Relaxed structures: W2SSe3

The amount of Fe in W2SSe3 was varied, by putting it in place of one W atom (next to 6 Se) in cells of 24 and 12 atoms. In each cell the atoms and the lattice relaxed.

Fe substituting for W (next to 6 Se) in W2SSe3 (P3m1), 12.5% Fe, spin-polarized, relaxed in rev-vdW-DF2 (VASP):
{"group": "P3m1", "cell": {"a": 6.541, "c": 12.846}, "sites": [["Fe", "1a", 0, 0, 0.2473], ["S", "1a", 0, 0, 0.8763], ["S", "3d", 0.0003, 0.5001, 0.8766], ["Se", "1a", 0, 0, 0.6243], ["Se", "1c", "2/3", "1/3", 0.1135], ["Se", "1c", "2/3", "1/3", 0.3808], ["Se", "3d", 0.0001, 0.5001, 0.6242], ["Se", "3d", 0.162, 0.3241, 0.1199], ["Se", "3d", 0.1626, 0.3251, 0.3749], ["W", "1c", "2/3", "1/3", 0.7574], ["W", "3d", 0.1667, 0.3333, 0.7573], ["W", "3d", 0.5024, 0.0047, 0.2472]]}

Fe substituting for W (next to 6 Se) in W2SSe3 (P3m1), 25% Fe, spin-polarized, relaxed in rev-vdW-DF2 (VASP):
12
Lattice="3.2631 0 0 -1.6315 2.8259 0 0 0 25.4394" pbc="T T T"
Se 1.632 0.942 1.664
Fe 0 1.884 3.141
Se 1.632 0.942 4.623
Se 0 1.884 7.82
W 1.632 0.942 9.533
S 0 1.884 11.067
Se 1.632 0.942 14.163
W 0 1.884 15.866
Se 1.632 0.942 17.567
Se 0 1.884 20.744
W 1.632 0.942 22.457
S 0 1.884 23.991
